Relaxed structures from a DFT study of Cr on Cu's site in Cu2O (Pn-3m)

They can include metastable forms and reference structures, such as a clean host or a free molecule. Learned potentials proposed many of the starting structures, and made any amorphous part.

A periodic cell (CrCu35O18, charge +1, net moment 4 μB), relaxed in DD-RSH-CAM:
54
Lattice="0 -4.2466 -8.4931 -8.4931 0 4.2466 -4.2466 8.4931 0" pbc="T T T"
O -3.198 1.092 -7.48
Cu -4.229 -2.134 -6.414
Cu -2.154 0.033 -6.385
Cu -4.245 2.162 -6.414
Cu -6.329 4.244 -6.429
O -5.285 -1.072 -5.354
O -1.096 -1.041 -5.341
O -9.561 3.213 -5.268
O -5.277 3.225 -5.336
Cu -4.248 -0.001 -4.278
Cu -10.664 2.191 -4.252
Cu -6.338 2.153 -4.27
Cu -6.322 -2.098 -4.239
Cu -2.127 -2.101 -4.249
Cu -8.463 0.02 -4.246
Cu -4.209 4.25 -4.236
Cu -8.479 4.276 -4.21
O -7.415 1.106 -3.204
O -3.209 1.077 -3.211
O -7.392 5.32 -3.16
O -7.369 -3.136 -3.14
Cu -6.373 0.009 -2.157
Cu -2.168 -0.036 -2.176
Cu -4.269 6.328 -2.154
Cu -8.461 -2.081 -2.097
Cu -4.242 -2.123 -2.125
Cu -8.463 2.129 -2.107
Cu -4.269 2.117 -2.141
Cu -6.358 4.238 -2.093
Cu -10.561 4.283 -2.073
O -5.338 -1.073 -1.09
O -5.36 7.382 -1.11
O -5.317 3.141 -1.045
O -9.523 3.169 -1.037
Cu -8.522 -0.003 -0.015
Cu -4.254 -0.027 -0.037
Cu -10.613 2.123 -0.001
Cu -6.395 2.096 0.021
Cu -2.069 2.056 0.004
Cu -8.486 4.25 0.029
Cu -4.27 4.228 -0.003
Cu -10.604 6.348 -0.001
Cu -6.41 6.347 -0.01
O -3.173 1.036 1.022
O -7.456 1.024 1.086
O -11.634 5.288 1.09
O -7.451 5.324 1.104
Cu -10.578 4.214 2.136
Cu -6.369 4.249 2.122
Cu -6.404 0.005 2.179
Cu -8.489 2.086 2.164
Cu -8.506 6.384 2.166
O -9.535 3.154 3.232
Cr -8.489 0 4.245

A periodic cell (CrCu35O18, net moment 5 μB), relaxed in DD-RSH-CAM:
54
Lattice="0 -4.2466 -8.4931 -8.4931 0 4.2466 -4.2466 8.4931 0" pbc="T T T"
O -3.189 1.074 -7.447
Cu -4.242 -2.137 -6.399
Cu -2.143 0.012 -6.379
Cu -4.242 2.155 -6.394
Cu -6.332 4.236 -6.407
O -5.282 -1.059 -5.346
O -1.088 -1.057 -5.325
O -9.545 3.213 -5.298
O -5.288 3.202 -5.299
Cu -6.333 -2.102 -4.253
Cu -8.481 0.006 -4.251
Cu -4.241 0.004 -4.267
Cu -2.128 -2.11 -4.238
Cu -6.351 2.136 -4.248
Cu -10.643 2.181 -4.241
Cu -4.211 4.248 -4.237
Cu -8.476 4.263 -4.226
O -7.428 1.084 -3.197
O -3.199 1.076 -3.198
O -7.405 5.312 -3.161
O -7.372 -3.13 -3.138
Cu -6.372 0.005 -2.153
Cu -8.485 -2.1 -2.112
Cu -4.242 -2.123 -2.125
Cu -2.152 -0.014 -2.148
Cu -8.481 2.123 -2.122
Cu -4.25 2.123 -2.126
Cu -6.358 4.242 -2.098
Cu -10.578 4.259 -2.102
Cu -4.244 6.345 -2.139
O -5.324 -1.064 -1.09
O -9.532 3.17 -1.051
O -5.303 3.163 -1.053
O -5.36 7.373 -1.112
Cu -8.519 0 -0.015
Cu -4.256 -0.014 -0.022
Cu -10.613 2.123 -0.001
Cu -6.382 2.113 -0.001
Cu -2.091 2.067 -0.006
Cu -8.493 4.244 0.019
Cu -4.252 4.242 0.003
Cu -6.4 6.349 0.004
Cu -10.602 6.358 -0.013
O -7.445 1.048 1.049
O -3.191 1.037 1.051
O -11.64 5.304 1.073
O -7.455 5.31 1.098
Cu -8.492 2.093 2.145
Cu -10.588 4.235 2.13
Cu -6.368 4.249 2.122
Cu -6.402 0.013 2.158
Cu -8.493 6.387 2.151
O -9.544 3.172 3.2
Cr -8.49 -0.001 4.244

A periodic cell (CrCu35O18, charge -1, net moment 4 μB), relaxed in DD-RSH-CAM:
54
Lattice="0 -4.2466 -8.4931 -8.4931 0 4.2466 -4.2466 8.4931 0" pbc="T T T"
O -3.174 1.079 -7.432
Cu -4.244 -2.135 -6.381
Cu -2.137 -0.003 -6.374
Cu -4.237 2.152 -6.377
Cu -6.337 4.233 -6.377
O -5.292 -1.057 -5.337
O -1.102 -1.078 -5.304
O -9.544 3.209 -5.322
O -5.292 3.189 -5.278
Cu -8.509 -0.004 -4.26
Cu -4.246 0.005 -4.265
Cu -10.626 2.165 -4.252
Cr -8.488 -4.244 -4.244
Cu -6.343 -2.1 -4.249
Cu -2.141 -2.145 -4.233
Cu -6.373 2.126 -4.236
Cu -8.478 4.245 -4.245
Cu -4.223 4.258 -4.229
O -7.452 1.056 -3.196
O -3.196 1.074 -3.201
O -7.428 5.286 -3.157
O -7.371 -3.128 -3.127
Cu -2.15 -0.008 -2.152
Cu -8.493 -2.11 -2.097
Cu -6.379 0.007 -2.137
Cu -8.497 2.11 -2.126
Cu -4.233 2.131 -2.126
Cu -6.349 4.234 -2.108
Cu -10.58 4.257 -2.097
Cu -8.487 6.369 -2.121
Cu -4.244 6.363 -2.148
O -5.298 -1.04 -1.086
O -9.534 3.17 -1.054
O -5.277 3.182 -1.053
O -5.36 7.383 -1.113
Cu -8.514 -0.009 -0.019
Cu -4.249 0.004 0
Cu -10.612 2.122 -0.005
Cu -6.359 2.115 -0.012
Cu -2.105 2.087 -0.001
Cu -8.487 4.239 0.011
Cu -4.223 4.248 0.006
Cu -6.39 6.349 0.002
Cu -10.594 6.396 -0.014
O -7.442 1.055 1.031
O -3.182 1.043 1.075
O -11.64 5.332 1.054
O -7.444 5.304 1.084
Cu -6.394 0.016 2.132
Cu -8.496 2.098 2.125
Cu -6.368 4.247 2.12
Cu -10.602 4.256 2.119
Cu -8.488 6.383 2.131
O -9.562 3.174 3.174

A periodic cell (CrCu35O18, charge +3), relaxed in DD-RSH-CAM:
54
Lattice="0 -4.2466 -8.4931 -8.4931 0 4.2466 -4.2466 8.4931 0" pbc="T T T"
Cr -4.25 4.211 -8.46
O -3.238 1.098 -7.477
Cu -4.224 -2.148 -6.388
Cu -2.152 0.033 -6.4
Cu -4.261 2.175 -6.429
Cu -6.328 4.237 -6.412
O -5.287 -1.07 -5.336
O -1.091 -1.04 -5.324
O -5.282 3.21 -5.338
O -9.583 3.223 -5.244
Cu -4.259 0.008 -4.267
Cu -6.342 2.138 -4.259
Cu -6.323 -2.136 -4.245
Cu -2.102 -2.111 -4.236
Cu -8.476 -0.003 -4.235
Cu -10.668 2.178 -4.229
Cu -4.227 4.249 -4.228
Cu -8.49 4.277 -4.186
O -7.416 -3.181 -3.162
O -7.423 1.085 -3.195
O -3.214 1.073 -3.201
O -7.393 5.336 -3.155
Cu -8.443 -2.082 -2.084
Cu -6.378 0.011 -2.139
Cu -2.148 0.011 -2.135
Cu -8.477 2.128 -2.111
Cu -4.292 2.101 -2.131
Cu -6.348 4.243 -2.1
Cu -10.538 4.307 -2.086
Cu -4.303 6.309 -2.119
Cu -8.494 6.36 -2.102
O -5.359 -1.086 -1.074
O -5.345 7.407 -1.058
O -5.339 3.134 -1.033
O -9.536 3.178 -1.032
Cu -4.266 -0.051 -0.016
Cu -8.529 -0.003 0.007
Cu -10.602 2.114 0.012
Cu -6.392 2.074 0.048
Cu -2.087 2.053 0.03
Cu -4.286 4.229 -0.009
Cu -10.623 6.326 -0.003
Cu -6.427 6.349 0.006
Cu -8.505 4.242 0.05
O -3.179 1.004 1.039
O -7.475 1.015 1.12
O -11.659 5.301 1.098
O -7.474 5.322 1.11
Cu -6.379 4.242 2.127
Cu -6.426 0 2.21
Cu -8.51 2.049 2.208
Cu -10.597 4.21 2.156
Cu -8.537 6.377 2.183
O -9.546 3.133 3.242

A periodic cell (CrCu35O18, charge +3, net moment 4 μB), relaxed in DD-RSH-CAM:
54
Lattice="0 -4.2466 -8.4931 -8.4931 0 4.2466 -4.2466 8.4931 0" pbc="T T T"
O -3.211 1.076 -7.447
Cu -4.248 -2.129 -6.411
Cu -2.116 0.005 -6.403
Cu -4.261 2.174 -6.445
Cu -6.358 4.243 -6.42
Cu -6.367 0.027 -6.343
O -5.266 -1.043 -5.345
O -1.07 -1.047 -5.311
O -9.589 3.208 -5.289
O -5.283 3.214 -5.329
Cu -4.245 0.021 -4.269
Cu -6.309 -2.064 -4.224
Cu -2.105 -2.117 -4.249
Cu -8.469 0.005 -4.227
Cu -6.347 2.143 -4.247
Cu -10.659 2.161 -4.242
Cu -8.491 4.249 -4.234
Cu -4.197 4.211 -4.232
O -7.399 1.077 -3.189
O -3.176 1.1 -3.235
O -7.402 5.314 -3.179
O -7.374 -3.117 -3.126
Cu -2.177 -0.003 -2.153
Cu -6.333 4.224 -2.17
Cu -8.444 -2.081 -2.056
Cu -6.351 -0.003 -2.133
Cu -8.462 2.124 -2.129
Cu -4.256 2.11 -2.13
Cu -10.55 4.285 -2.131
Cu -8.476 6.303 -2.077
Cu -4.257 6.321 -2.118
O -5.322 -1.118 -1.087
O -9.532 3.191 -1.07
O -5.323 3.171 -1.08
O -5.385 7.383 -1.11
Cu -8.494 0.014 -0.014
Cu -4.281 -0.019 -0.022
Cu -6.372 2.096 -0.01
Cu -2.107 2.081 0.015
Cu -10.647 2.2 -0.021
Cu -4.248 4.226 -0.024
Cu -8.493 4.252 0.036
Cu -6.437 6.344 -0.037
Cu -10.614 6.351 0.036
O -3.198 1.036 1.036
O -7.448 1.06 1.075
O -11.656 5.25 1.096
O -7.444 5.335 1.098
Cu -6.401 0.003 2.134
Cu -8.47 2.103 2.157
Cu -10.585 4.201 2.173
Cu -8.531 6.369 2.167
O -9.521 3.138 3.234
Cr -8.508 0.032 4.228
